Trigonal Cr2SnC from first principles

Cr2SnC was built from Cr2AlC (R3m) by replacing Al by Sn.

Method
We optimised the atoms and lattice with plane-wave r2SCAN in our DFT code, keeping the symmetry. For comparison we relaxed it with the hybrid HSE06 (our DFT code) and PBEsol (our DFT code).

Computing times, on virtual CPUs of a shared AMD EPYC server
Method | k-points | One run
r2SCAN (our DFT code) | 14×14×14 | 3.2 min on 1 CPU
PBEsol (our DFT code) | 14×14×14 | 96 s on 1 CPU
r2SCAN+rVV10 (our DFT code) | 14×14×14 | 1.7 min on 1 CPU
rMS-RPBEl (VASP) | 14×14×14 | not given
HSE06 (our DFT code) | 11×11×11 | 2.9 min on 12 CPUs
HISS (our DFT code) | 11×11×11 | 59 s on 12 CPUs
One run is the wall time to compute the 4-atom cell from scratch, at fixed geometry with those k-points, plus any analysis of its bands, orbitals and charges, which differs between methods.

r2SCAN tends to overstate a metal's moments. The formation energy's elemental references include diamond-cubic C. HSE06 tends to make a metal's bands too wide and its moments too large, so a GGA is often nearer to measurement. The density of states is a broadened average over interpolated bands, and can be 20% or more from the value at the Fermi level itself. The spins were started parallel, and another order may lie lower.

Structure
The crystal is trigonal, R3m (No. 160, hexagonal axes), with a = 3.090 Å, c = 19.719 Å. Its sites are C 3a (0, 0, 0.3887); Sn 3a (0, 0, 0.5564); Cr 3a (0, 0, 0.0042), 3a (0, 0, 0.7770).

Stability
At 0 K, PBEsol finds no imaginary vibration at the zone centre. In r2SCAN it is unstable against its elements.

Properties
Property | Method and value
Formation energy (eV/atom) | r2SCAN gives 0.092, HSE06 gives 0.179, PBEsol gives 0.015
Spin moment per atom (μB) | r2SCAN gives 1.22, HSE06 gives 1.50, PBEsol gives 0.46
Volume per atom (Å³) | r2SCAN gives 13.59, HSE06 gives 14.37, PBEsol gives 12.50
Bulk modulus (GPa) | r2SCAN gives 100, HSE06 gives 102, PBEsol gives 147
Density of states at E_F (states/eV per atom) | r2SCAN gives 0.56, HSE06 gives 0.24, PBEsol gives 0.88
Shear modulus (GPa) | r2SCAN gives 70, PBEsol gives 58

It has no band gap in r2SCAN, and the states at the Fermi level are mainly Cr d. It has none in HSE06 or HISS either. The machine-learned potential MACE-MPA-0 disagrees on the shear modulus, giving 22 GPa. LDA in the program VASP disagrees on the density of states at E_F, giving 1.20 states/eV per atom.